Computed properties of Ba8HfZrO12 (R-3)

Ba8HfZrO12 was derived from Ba4HfO6 (R-3c) by replacing 50% of the Hf by Zr in an ordered pattern.

The geometry is from PBEsol (Quantum ESPRESSO, 45 Ry cutoff) under symmetry constraints. Single-point runs followed with the hybrid HSE06@PBE (GPAW). Values from the machine-learned potential SevenNet-0 follow a separate relaxation.

Computing times, on virtual CPUs of a shared server
Method | k-points | One run
PBEsol (Quantum ESPRESSO) | 3×3×3 | 3.4 min on 6 CPUs
HSE06@PBE (GPAW) | 2×2×2 | not given
SevenNet-0 | n/a | under 1 s on 1 CPU
One run is the wall time to compute the 22-atom cell from scratch, at fixed geometry with those k-points, plus any analysis of its bands, orbitals and charges, which differs between methods.

data_Ba8HfZrO12
_symmetry_space_group_name_H-M 'R-3'
_symmetry_Int_Tables_number 148
_cell_length_a 10.33
_cell_length_b 10.33
_cell_length_c 12.852
_cell_angle_alpha 90
_cell_angle_beta 90
_cell_angle_gamma 120
loop_
_atom_site_label
_atom_site_fract_x
_atom_site_fract_y
_atom_site_fract_z
O1 0.1767 0.1541 0.0959
O2 0.1551 0.1776 0.4034
Ba1 0.028 0.3331 0.0834
Ba2 0 0 0.2499
Zr1 0 0 0.5
Hf1 0 0 0

Hf has 6 O at 2.12 Å; Zr has 6 O at 2.13 Å.

Property | Method and value
Band gap (eV) | PBEsol gives 3.14, HSE06@PBE gives 4.67
Formation energy (eV/atom) | PBEsol gives −2.938, SevenNet-0 gives −2.875
Volume per atom (Å³) | PBEsol gives 17.99, SevenNet-0 gives 19.09
Bulk modulus (GPa) | SevenNet-0 gives 76
Harmonic-mean electron mass (m_e) | PBEsol gives 5.914
Harmonic-mean hole mass (m_e) | PBEsol gives 0.94

In PBEsol the gap is direct; the valence edge is mainly O p; the conduction edge is mainly Ba d.

At 0 K, SevenNet-0 finds no imaginary vibration at the zone centre.